Computed properties of Ta2Nb2WP5 (Cm)

Ta2Nb2WP5 was modelled from Ta2Nb2WN5 (Cm; itself made from TaN by substitution) by replacing N by P.

How was it computed?
Structure relaxed by PBE in a DFT program. Relaxed separately: the machine-learned potential MACE-MPA-0.

Computing times, on virtual CPUs of a shared Intel Xeon (Granite Rapids) server
Method | k-points | One run
PBE | 9×5×9 | 4.2 min on 1 CPU
r2SCAN | 9×5×9 | 2.8 min on 2 CPUs
MACE-MPA-0 | n/a | under 1 s on 1 CPU
One run is the wall time to compute the 10-atom cell from scratch, at fixed geometry with those k-points, plus any analysis of its bands, orbitals and charges, which differs between methods.

The density of states is a broadened average over interpolated bands, and can be 20% or more from the value at the Fermi level itself. The formation energy's elemental references include orthorhombic P.

Where are the atoms?
data_Ta2Nb2WP5
_symmetry_space_group_name_H-M 'Cm'
_symmetry_Int_Tables_number 8
_cell_length_a 14.398
_cell_length_b 3.311
_cell_length_c 6.618
_cell_angle_alpha 90
_cell_angle_beta 96.47
_cell_angle_gamma 90
loop_
_atom_site_label
_atom_site_fract_x
_atom_site_fract_y
_atom_site_fract_z
P1 0.4694 0 0.8658
P2 0.8666 0 0.4655
P3 0.2652 0 0.0674
P4 0.6653 0 0.6719
P5 0.0668 0 0.263
Nb1 0.3009 0 0.702
Nb2 0.6992 0 0.3007
Ta1 0.8995 0 0.0979
Ta2 0.5005 0 0.4992
W1 0.1 0 0.8999

What does the calculation predict?
Property | PBE | MACE-MPA-0
Formation energy (eV/atom) | −0.892 | −0.818
Volume per atom (Å³) | 15.67 | 15.16
Bulk modulus (GPa) | n/a | 216
Density of states at E_F (states/eV per atom) | 0.24 | n/a

It has no band gap in PBE, and the states at the Fermi level are mainly Nb d, Ta d and W d.

What is known of its stability?
At 0 K, MACE-MPA-0 finds no imaginary vibration in a supercell of 80 atoms.